Relaxed structures: GaAl2N3

One point defect at a time was put into GaAl2N3: N vacancy (site 2 of 6); Al vacancy (site 4 of 4); O interstitial. The perfect cell has 36 atoms. Its lattice was held, and the atoms relaxed.

A neutral N vacancy (site 2 of 6) in GaAl2N3 (Cm), 36-atom cell, spin-polarized, relaxed in PBEsol (VASP):
35
Lattice="1.8731 0 -7.179 -5.7413 4.7035 0.0168 5.7413 4.7035 -0.0168" pbc="T T T"
Al 4.96 3.16 -6.846
Al -0.774 4.704 -6.792
Al 4.96 6.247 -6.846
Ga 2.318 1.571 -6.385
Ga 2.313 4.704 -6.404
Ga 2.318 7.836 -6.385
N 3.33 3.149 -5.854
N 3.33 6.258 -5.854
N -2.418 4.704 -5.842
N 0.58 1.56 -5.504
N 0.589 4.704 -5.5
N 0.58 7.847 -5.504
Ga 0.479 3.139 -4.375
Ga 6.227 4.704 -4.378
Ga 0.479 6.268 -4.375
Al 3.586 3.145 -3.976
Al -2.16 4.704 -3.967
Al 3.586 6.262 -3.976
N -1.241 3.133 -3.449
N 4.504 4.704 -3.414
N -1.241 6.274 -3.449
N 1.923 3.149 -3.062
N 1.923 6.258 -3.062
N -3.819 4.704 -3.034
Al 1.82 1.585 -2.001
Al 1.769 4.704 -1.964
Al 1.82 7.822 -2.001
Al -0.875 3.131 -1.598
Al 4.924 4.704 -1.563
Al -0.875 6.276 -1.598
N 0.125 1.59 -1.129
N 0.056 4.704 -1.137
N 0.125 7.817 -1.129
N -2.542 3.134 -0.683
N -2.542 6.273 -0.683

A neutral Al vacancy (site 4 of 4) in GaAl2N3 (Cm), 36-atom cell, spin-polarized, relaxed in PBEsol (VASP):
35
Lattice="1.8731 0 -7.179 -5.7413 4.7035 0.0168 5.7413 4.7035 -0.0168" pbc="T T T"
Al 4.984 3.136 -6.82
Al -0.77 4.699 -6.793
Al 4.971 6.276 -6.81
Ga 2.307 1.547 -6.369
Ga 2.307 4.725 -6.369
Ga 2.316 7.839 -6.391
N 3.282 3.136 -6.069
N -2.419 4.695 -5.851
N 3.323 6.28 -5.867
N 0.589 1.561 -5.497
N 0.589 4.711 -5.497
N 0.587 7.839 -5.495
Ga 0.491 3.136 -4.388
Ga 6.205 4.689 -4.384
Ga 0.464 6.286 -4.367
Al -2.185 4.694 -3.985
Al 3.557 6.281 -4.002
N -1.242 3.136 -3.456
N 4.589 4.863 -3.407
N -1.152 6.112 -3.39
N 1.92 6.284 -3.064
N -3.821 4.691 -3.048
N 1.734 3.136 -2.945
Al 1.828 1.537 -1.991
Al 1.828 4.734 -1.991
Al 1.816 7.839 -1.999
Al -0.84 3.136 -1.605
Al 4.877 4.687 -1.587
Al -0.865 6.288 -1.57
N 0.11 1.555 -1.125
N 0.11 4.717 -1.125
N 0.114 7.839 -1.125
N -2.532 3.136 -0.686
N 3.208 4.712 -0.691
N -2.533 6.263 -0.674

A neutral O interstitial in GaAl2N3 (Cm), 36-atom cell, relaxed in PBEsol (VASP):
37
Lattice="1.8731 0 -7.179 -5.7413 4.7035 0.0168 5.7413 4.7035 -0.0168" pbc="T T T"
Al 5.019 6.264 -6.892
Al 5.002 3.121 -6.83
Al -0.754 4.685 -6.823
Ga 2.348 1.553 -6.414
Ga 2.358 4.706 -6.407
Ga 2.347 7.818 -6.39
N 3.349 3.126 -5.873
N 3.397 6.259 -5.945
N -2.397 4.689 -5.846
N 0.635 4.706 -5.563
N 0.596 1.552 -5.507
N 0.621 7.8 -5.506
Ga 0.639 3.182 -4.416
Ga 6.316 4.653 -4.406
Ga 0.352 6.224 -4.444
Al 4.028 6.311 -4.2
Al 3.618 3.139 -4
Al -2.143 4.665 -3.967
N -1.016 3.223 -3.506
N 4.588 4.679 -3.505
N -1.297 6.257 -3.453
O 2.69 6.819 -3.209
N 1.993 3.111 -3.061
N -3.802 4.698 -3.033
N 1.446 6.122 -2.897
Al 1.838 1.551 -2.014
Al 1.777 7.847 -1.978
Al 1.757 4.579 -1.935
Al -0.867 3.121 -1.632
Al 4.889 4.704 -1.639
Al -0.823 6.266 -1.614
N 0.115 1.564 -1.152
N 0.071 4.657 -1.105
N 0.081 7.867 -1.102
N -2.539 3.135 -0.707
N 3.21 4.683 -0.737
N -2.526 6.261 -0.692
